Relaxed structures: CsRb2BiF6

In CsRb2BiF6, one Bi atom in 4 was replaced by Zr or Sb. All runs used one cell of 40 atoms, in which the atoms and the lattice relaxed.

CsRb2BiF6 (R3), relaxed in PBEsol:
{"group": "R3", "cell": {"a": 6.863, "c": 17.196}, "sites": [["Bi", "3a", 0, 0, 0.5103], ["Cs", "3a", 0, 0, 0.0003], ["F", "9b", 0.008, 0.7596, 0.5955], ["F", "9b", 0.053, 0.3442, 0.1182], ["Rb", "3a", 0, 0, 0.2224], ["Rb", "3a", 0, 0, 0.7317]]}

Zr substituting for Bi in CsRb2BiF6 (R3), 1 in 4, relaxed in PBEsol:
{"group": "R3", "cell": {"a": 13.798, "c": 16.73}, "sites": [["Bi", "9b", 0.1657, 0.8298, 0.837], ["Cs", "3a", 0, 0, 0.0116], ["Cs", "9b", 0.1662, 0.3338, 0.3279], ["F", "9b", 0.0101, 0.8831, 0.4494], ["F", "9b", 0.0255, 0.3564, 0.4532], ["F", "9b", 0.0442, 0.706, 0.9264], ["F", "9b", 0.0496, 0.1997, 0.9226], ["F", "9b", 0.1164, 0.0002, 0.5888], ["F", "9b", 0.1387, 0.6674, 0.447], ["F", "9b", 0.1579, 0.4488, 0.9275], ["F", "9b", 0.1631, 0.1548, 0.1328], ["Rb", "3a", 0, 0, 0.2376], ["Rb", "3a", 0, 0, 0.752], ["Rb", "9b", 0.0031, 0.4977, 0.7285], ["Rb", "9b", 0.1704, 0.3444, 0.5613], ["Zr", "3a", 0, 0, 0.515]]}

Zr substituting for Bi in CsRb2BiF6 (R3), 1 in 4, relaxed in HSE06:
{"group": "R3", "cell": {"a": 13.947, "c": 17.023}, "sites": [["Bi", "9b", 0.1651, 0.829, 0.8382], ["Cs", "3a", 0, 0, 0.0125], ["Cs", "9b", 0.1658, 0.3341, 0.328], ["F", "9b", 0.009, 0.8843, 0.449], ["F", "9b", 0.0234, 0.3559, 0.4551], ["F", "9b", 0.0455, 0.7073, 0.9247], ["F", "9b", 0.0521, 0.2009, 0.9205], ["F", "9b", 0.1161, 0.0012, 0.5857], ["F", "9b", 0.1382, 0.667, 0.4484], ["F", "9b", 0.1585, 0.4464, 0.927], ["F", "9b", 0.164, 0.1555, 0.1345], ["Rb", "3a", 0, 0, 0.2383], ["Rb", "3a", 0, 0, 0.756], ["Rb", "9b", 0.0033, 0.498, 0.7293], ["Rb", "9b", 0.1699, 0.3447, 0.5604], ["Zr", "3a", 0, 0, 0.514]]}

Sb substituting for Bi in CsRb2BiF6 (R3), 1 in 4, relaxed in PBEsol:
{"group": "R3", "cell": {"a": 13.744, "c": 16.929}, "sites": [["Bi", "9b", 0.1666, 0.8324, 0.8227], ["Cs", "3a", 0, 0, 0.9993], ["Cs", "9b", 0.0007, 0.5017, 0.0006], ["F", "9b", 0.0015, 0.6223, 0.4021], ["F", "9b", 0.0112, 0.1193, 0.4156], ["F", "9b", 0.0252, 0.8537, 0.8797], ["F", "9b", 0.0299, 0.3575, 0.8833], ["F", "9b", 0.0418, 0.2141, 0.7373], ["F", "9b", 0.148, 0.6719, 0.8824], ["F", "9b", 0.1684, 0.1456, 0.5445], ["F", "9b", 0.1695, 0.457, 0.7365], ["Rb", "3a", 0, 0, 0.2707], ["Rb", "3a", 0, 0, 0.7743], ["Rb", "9b", 0.001, 0.4993, 0.2647], ["Rb", "9b", 0.167, 0.3349, 0.1088], ["Sb", "3a", 0, 0, 0.4971]]}

Sb substituting for Bi in CsRb2BiF6 (R3), 1 in 4, relaxed in r2SCAN:
{"group": "R3", "cell": {"a": 13.911, "c": 16.368}, "sites": [["Bi", "9b", 0.0012, 0.5033, 0.5074], ["Cs", "3a", 0, 0, 0.0013], ["Cs", "9b", 0.1643, 0.8298, 0.3269], ["F", "9b", 0.0009, 0.8142, 0.7851], ["F", "9b", 0.0033, 0.62, 0.599], ["F", "9b", 0.0049, 0.3058, 0.7816], ["F", "9b", 0.0243, 0.852, 0.4563], ["F", "9b", 0.0498, 0.2118, 0.9281], ["F", "9b", 0.1161, 0.0126, 0.5778], ["F", "9b", 0.1593, 0.4471, 0.9285], ["F", "9b", 0.1662, 0.15, 0.1275], ["Rb", "3a", 0, 0, 0.2363], ["Rb", "3a", 0, 0, 0.7307], ["Rb", "9b", 0.0009, 0.4976, 0.2285], ["Rb", "9b", 0.164, 0.3359, 0.0735], ["Sb", "3a", 0, 0, 0.4949]]}

Sb substituting for Bi in CsRb2BiF6 (R3), 1 in 4, relaxed in HSE06:
{"group": "R3", "cell": {"a": 13.92, "c": 17.065}, "sites": [["Bi", "9b", 0.1667, 0.8326, 0.8226], ["Cs", "3a", 0, 0, 0.9992], ["Cs", "9b", 0.0006, 0.5023, 0.0011], ["F", "9b", 0.0015, 0.6199, 0.4033], ["F", "9b", 0.0108, 0.116, 0.4185], ["F", "9b", 0.0246, 0.8529, 0.8779], ["F", "9b", 0.0301, 0.3571, 0.8824], ["F", "9b", 0.0433, 0.2167, 0.7387], ["F", "9b", 0.1495, 0.6731, 0.8819], ["F", "9b", 0.1697, 0.148, 0.5423], ["F", "9b", 0.1703, 0.4556, 0.7383], ["Rb", "3a", 0, 0, 0.2694], ["Rb", "3a", 0, 0, 0.7731], ["Rb", "9b", 0.0009, 0.4991, 0.2633], ["Rb", "9b", 0.1668, 0.3341, 0.1087], ["Sb", "3a", 0, 0, 0.4977]]}
